Relaxed structures: GeSi3

In GeSi3, one Ge atom in 8 was replaced by Ga, In or Sb. All runs used one cell of 32 atoms, in which the atoms and the lattice relaxed.

Ga substituting for Ge in GeSi3 (Pmc21), 1 in 8, relaxed in r2SCAN (VASP):
32
Lattice="6.409 0 6.6999 6.4126 0 -6.7033 6.4108 7.7031 -0.0017" pbc="T T T"
Ge 5.994 0 -4.468
Si 10.007 3.843 -4.497
Ge 2.795 0 -2.218
Si 6.784 0 -2.204
Ge 9.189 0 -2.245
Si 13.207 3.84 -2.221
Si 6.796 3.863 -2.219
Ge 9.207 3.854 -2.234
Si 3.644 1.927 -1.079
Si 6.01 1.94 -1.104
Si 10.055 1.92 -1.097
Si 12.422 1.914 -1.104
Si 6.011 5.79 -1.103
Si 10.054 5.776 -1.08
Si 12.421 5.763 -1.106
Si 16.466 5.783 -1.099
Si 2.781 1.915 1.112
Si 6.855 1.909 1.078
Si 9.211 1.935 1.094
Si 13.243 1.936 1.089
Si 6.832 5.767 1.091
Si 9.192 5.788 1.11
Si 13.266 5.794 1.076
Si 15.622 5.768 1.092
Si 3.6 0 2.211
Ga 5.989 0 2.238
Si 9.996 0 2.21
Ge 6.002 3.829 2.224
Si 10.005 3.86 2.205
Ge 12.413 3.874 2.222
Si 6.802 0 4.483
Ge 9.205 3.849 4.468

Ga substituting for Ge in GeSi3 (Pmc21), 1 in 8, relaxed in PBEsol (VASP):
32
Lattice="6.3984 0 6.6863 6.4021 0 -6.6898 6.4003 7.702 -0.0018" pbc="T T T"
Ge 5.984 0 -4.461
Si 9.992 3.841 -4.489
Ge 2.792 0 -2.213
Si 6.77 0 -2.197
Ge 9.171 0 -2.24
Si 13.185 3.839 -2.216
Si 6.785 3.863 -2.214
Ge 9.192 3.853 -2.228
Si 3.638 1.927 -1.077
Si 6.002 1.942 -1.102
Si 10.038 1.919 -1.098
Si 12.402 1.912 -1.105
Si 6.002 5.79 -1.103
Si 10.038 5.775 -1.079
Si 12.402 5.76 -1.104
Si 16.439 5.783 -1.099
Si 2.775 1.913 1.112
Si 6.843 1.906 1.081
Si 9.196 1.936 1.093
Si 13.219 1.935 1.09
Si 6.818 5.767 1.092
Si 9.176 5.789 1.11
Si 13.243 5.796 1.08
Si 15.597 5.766 1.091
Si 3.597 0 2.206
Ga 5.98 0 2.229
Si 9.979 0 2.204
Ge 5.994 3.829 2.216
Si 9.99 3.861 2.199
Ge 12.394 3.874 2.214
Si 6.791 0 4.471
Ge 9.191 3.849 4.46

In substituting for Ge in GeSi3 (Pmc21), 1 in 8, relaxed in r2SCAN (VASP):
32
Lattice="6.4438 0 6.7347 6.4523 0 -6.7428 6.448 7.7221 -0.004" pbc="T T T"
Ge 6.022 0 -4.491
Si 10.071 3.839 -4.521
Ge 9.265 3.866 -2.252
Ge 2.848 0 -2.211
Si 6.804 0 -2.211
Ge 9.212 0 -2.245
Si 13.294 3.833 -2.249
Si 6.846 3.889 -2.245
Si 3.671 1.943 -1.074
Si 10.121 1.923 -1.121
Si 12.492 1.931 -1.093
Si 6.042 1.968 -1.139
Si 6.044 5.791 -1.089
Si 10.119 5.779 -1.078
Si 12.49 5.754 -1.143
Si 16.569 5.799 -1.125
Si 6.958 2.012 1.002
Si 13.406 5.71 0.998
Si 2.761 1.934 1.109
Si 9.301 1.955 1.083
Si 13.295 1.956 1.103
Si 6.847 5.767 1.107
Si 9.209 5.788 1.105
Si 15.749 5.767 1.079
Si 3.485 0 2.222
Si 10.047 0 2.222
Ge 6.03 3.827 2.244
Si 10.067 3.884 2.217
Ge 12.478 3.896 2.24
In 6.013 0 2.257
Ge 9.26 3.856 4.487
Si 6.898 0 4.634

In substituting for Ge in GeSi3 (Pmc21), 1 in 8, relaxed in PBEsol (VASP):
32
Lattice="6.4344 0 6.7255 6.4427 0 -6.7334 6.4386 7.7093 -0.0039" pbc="T T T"
Ge 6.014 0 -4.484
Si 10.057 3.829 -4.514
Ge 2.848 0 -2.21
Si 6.789 0 -2.208
Ge 9.193 0 -2.241
Si 13.276 3.825 -2.247
Si 6.837 3.884 -2.243
Ge 9.251 3.86 -2.248
Si 3.666 1.94 -1.071
Si 10.107 1.919 -1.122
Si 12.474 1.927 -1.091
Si 6.033 1.966 -1.138
Si 12.472 5.743 -1.142
Si 6.035 5.782 -1.087
Si 10.105 5.769 -1.075
Si 16.545 5.79 -1.126
Si 6.951 2.003 1.001
Si 13.39 5.707 0.997
Si 2.752 1.931 1.107
Si 9.293 1.952 1.082
Si 13.27 1.955 1.105
Si 6.832 5.754 1.109
Si 9.191 5.778 1.103
Si 15.731 5.758 1.078
Si 3.48 0 2.22
Si 10.034 0 2.22
Ge 6.02 3.814 2.241
Si 10.053 3.88 2.216
Ge 12.459 3.896 2.237
In 6.003 0 2.253
Ge 9.247 3.849 4.482
Si 6.891 0 4.624

Sb substituting for Ge in GeSi3 (Pmc21), 1 in 8, relaxed in r2SCAN (VASP):
32
Lattice="6.4087 0 6.7695 6.4069 0 -6.7679 6.4078 7.7465 0.0008" pbc="T T T"
Ge 5.996 0 -4.514
Si 9.991 3.866 -4.533
Ge 9.212 3.875 -2.252
Ge 2.84 0 -2.234
Si 6.772 0 -2.227
Ge 9.19 0 -2.221
Si 6.797 3.884 -2.236
Si 13.204 3.863 -2.236
Si 6 1.95 -1.151
Si 12.408 5.796 -1.15
Si 3.633 1.947 -1.091
Si 10.041 1.942 -1.103
Si 12.408 1.964 -1.089
Si 6 5.783 -1.089
Si 10.041 5.799 -1.09
Si 16.449 5.804 -1.102
Si 6.893 2.071 1.006
Si 13.3 5.675 1.007
Si 9.243 1.949 1.107
Si 13.227 1.937 1.107
Si 2.777 1.961 1.101
Si 6.82 5.809 1.106
Si 9.185 5.785 1.102
Si 15.651 5.798 1.108
Si 3.422 0 2.228
Si 9.976 0 2.23
Si 9.992 3.88 2.236
Sb 6.013 0 2.255
Ge 5.999 3.889 2.265
Ge 12.407 3.857 2.266
Ge 9.213 3.871 4.517
Si 6.845 0 4.713

Sb substituting for Ge in GeSi3 (Pmc21), 1 in 8, relaxed in PBEsol (VASP):
32
Lattice="6.3941 0 6.7427 6.3938 0 -6.7424 6.394 7.761 0.0002" pbc="T T T"
Ge 5.985 0 -4.501
Si 9.969 3.874 -4.517
Ge 2.836 0 -2.225
Si 6.758 0 -2.219
Ge 9.171 0 -2.208
Si 6.783 3.89 -2.227
Ge 9.194 3.883 -2.241
Si 13.177 3.871 -2.227
Si 5.987 1.953 -1.152
Si 12.381 5.808 -1.152
Si 10.019 1.947 -1.102
Si 3.625 1.951 -1.089
Si 12.38 1.969 -1.09
Si 5.986 5.792 -1.09
Si 10.019 5.81 -1.089
Si 16.413 5.814 -1.102
Si 6.879 2.081 1.004
Si 13.273 5.68 1.004
Si 13.196 1.942 1.105
Si 2.772 1.967 1.1
Si 9.228 1.952 1.106
Si 6.802 5.819 1.105
Si 9.166 5.794 1.1
Si 15.622 5.809 1.107
Si 3.407 0 2.22
Sb 5.999 0 2.238
Si 9.954 0 2.22
Si 9.969 3.887 2.226
Ge 5.984 3.897 2.256
Ge 12.378 3.864 2.256
Ge 9.194 3.878 4.501
Si 6.829 0 4.692
